Relaxed structures: InGaAsSb

Hydrostatic pressure was applied to InGaAsSb. The atoms and the lattice relaxed at each pressure.

InGaAsSb (Pmm2), at 1.5 GPa, relaxed in PBE (GPAW):
{"group": "Pmm2", "cell": {"a": 4.313, "b": 4.346, "c": 6.155}, "sites": [["As", "1a", 0, 0, 0.984], ["Ga", "1c", 0.5, 0, 0.765], ["In", "1b", 0, 0.5, 0.2322], ["Sb", "1d", 0.5, 0.5, 0.5188]]}

InGaAsSb (Pmm2), at 3 GPa, relaxed in PBE (GPAW):
{"group": "Pmm2", "cell": {"a": 4.274, "b": 4.31, "c": 6.103}, "sites": [["As", "1a", 0, 0, 0.9838], ["Ga", "1c", 0.5, 0, 0.7652], ["In", "1b", 0, 0.5, 0.2319], ["Sb", "1d", 0.5, 0.5, 0.5191]]}

InGaAsSb (Pmm2), at 4.5 GPa, relaxed in PBE (GPAW):
{"group": "Pmm2", "cell": {"a": 4.239, "b": 4.277, "c": 6.058}, "sites": [["As", "1a", 0, 0, 0.9837], ["Ga", "1c", 0.5, 0, 0.7653], ["In", "1b", 0, 0.5, 0.2316], ["Sb", "1d", 0.5, 0.5, 0.5194]]}

InGaAsSb (Pmm2), at 6 GPa, relaxed in PBE (GPAW):
{"group": "Pmm2", "cell": {"a": 4.207, "b": 4.248, "c": 6.016}, "sites": [["As", "1a", 0, 0, 0.9835], ["Ga", "1c", 0.5, 0, 0.7655], ["In", "1b", 0, 0.5, 0.2314], ["Sb", "1d", 0.5, 0.5, 0.5196]]}
